Relaxed structures: CdZn3S4

In CdZn3S4, one Zn atom in 12 was replaced by Al, Ga or Hg. All runs used one cell of 32 atoms, in which the atoms and the lattice relaxed.

Al substituting for Zn in CdZn3S4 (P-43m), 1 in 12, relaxed in PBE (Quantum ESPRESSO):
{"group": "I-42m", "cell": {"a": 11.188, "c": 11.144}, "sites": [["Al", "2b", 0, 0, 0.5], ["Cd", "8i", 0.2486, 0.2486, 0.9981], ["S", "8i", 0.1157, 0.1157, 0.6266], ["S", "8i", 0.1189, 0.1189, 0.1316], ["S", "16j", 0.1177, 0.38, 0.8684], ["Zn", "2a", 0, 0, 0], ["Zn", "4c", 0, 0.5, 0], ["Zn", "16j", 0.0036, 0.2514, 0.2497]]}

Ga substituting for Zn in CdZn3S4 (P-43m), 1 in 12, relaxed in PBE (Quantum ESPRESSO):
{"group": "I-42m", "cell": {"a": 11.167, "c": 11.184}, "sites": [["Cd", "8i", 0.2491, 0.2491, 0.999], ["Ga", "2b", 0, 0, 0.5], ["S", "8i", 0.1187, 0.1187, 0.1311], ["S", "8i", 0.1209, 0.1209, 0.6343], ["S", "16j", 0.118, 0.3808, 0.3694], ["Zn", "2a", 0, 0, 0], ["Zn", "4c", 0, 0.5, 0], ["Zn", "16j", 0.001, 0.252, 0.2476]]}

Hg substituting for Zn in CdZn3S4 (P-43m), 1 in 12, relaxed in PBE (Quantum ESPRESSO):
{"group": "I-42m", "cell": {"a": 11.163, "c": 11.216}, "sites": [["Cd", "8i", 0.2482, 0.2482, 0.9988], ["Hg", "2b", 0, 0, 0.5], ["S", "8i", 0.1182, 0.1182, 0.1311], ["S", "8i", 0.1278, 0.1278, 0.6417], ["S", "16j", 0.1169, 0.3803, 0.37], ["Zn", "2a", 0, 0, 0], ["Zn", "4c", 0, 0.5, 0], ["Zn", "16j", 0, 0.2526, 0.7537]]}
